Relaxed structures: NbMoAl10

In NbMoAl10, one Al atom in 30 (site 4 of 5) was replaced by Fe, Ga or In. All runs used one cell of 36 atoms, in which the atoms and the lattice relaxed.

NbMoAl10 (P312), relaxed in PBE (VASP):
{"group": "P312", "cell": {"a": 4.953, "c": 8.98}, "sites": [["Al", "1a", 0, 0, 0], ["Al", "1b", 0, 0, 0.5], ["Al", "1d", "1/3", "2/3", 0.5], ["Al", "1e", "2/3", "1/3", 0], ["Al", "6l", 0.0053, 0.3379, 0.2482], ["Mo", "1c", "1/3", "2/3", 0], ["Nb", "1f", "2/3", "1/3", 0.5]]}

Fe substituting for Al (site 4 of 5) in NbMoAl10 (P312), 1 in 30, spin-polarized, relaxed in PBE (VASP):
{"group": "R32", "cell": {"a": 8.583, "c": 26.717}, "sites": [["Al", "3b", 0, 0, 0.5], ["Al", "6c", 0, 0, 0.1676], ["Al", "6c", 0, 0, 0.3334], ["Al", "9d", 0, 0.6729, 0], ["Al", "9e", 0, 0.3353, 0.5], ["Al", "18f", 0.1072, 0.2214, 0.9189], ["Al", "18f", 0.1077, 0.2221, 0.5836], ["Al", "18f", 0.1091, 0.5541, 0.9174], ["Fe", "3a", 0, 0, 0], ["Mo", "9d", 0, 0.34, 0], ["Nb", "9e", 0, 0.6666, 0.5]]}

Ga substituting for Al (site 4 of 5) in NbMoAl10 (P312), 1 in 30, relaxed in PBE (VASP):
{"group": "R32", "cell": {"a": 8.586, "c": 26.94}, "sites": [["Al", "3b", 0, 0, 0.5], ["Al", "6c", 0, 0, 0.1663], ["Al", "6c", 0, 0, 0.3334], ["Al", "9d", 0, 0.6652, 0], ["Al", "9e", 0, 0.3335, 0.5], ["Al", "18f", 0.1088, 0.2233, 0.2506], ["Al", "18f", 0.109, 0.2239, 0.5839], ["Al", "18f", 0.1092, 0.5522, 0.5839], ["Ga", "3a", 0, 0, 0], ["Mo", "9d", 0, 0.3334, 0], ["Nb", "9e", 0, 0.6669, 0.5]]}

In substituting for Al (site 4 of 5) in NbMoAl10 (P312), 1 in 30, relaxed in PBE (VASP):
{"group": "R32", "cell": {"a": 8.641, "c": 26.976}, "sites": [["Al", "3b", 0, 0, 0.5], ["Al", "6c", 0, 0, 0.1659], ["Al", "6c", 0, 0, 0.3331], ["Al", "9d", 0, 0.6602, 0], ["Al", "9e", 0, 0.3312, 0.5], ["Al", "18f", 0.1021, 0.5471, 0.5828], ["Al", "18f", 0.1092, 0.2236, 0.5842], ["Al", "18f", 0.1098, 0.5533, 0.9168], ["In", "3a", 0, 0, 0], ["Mo", "9d", 0, 0.3396, 0], ["Nb", "9e", 0, 0.6667, 0.5]]}
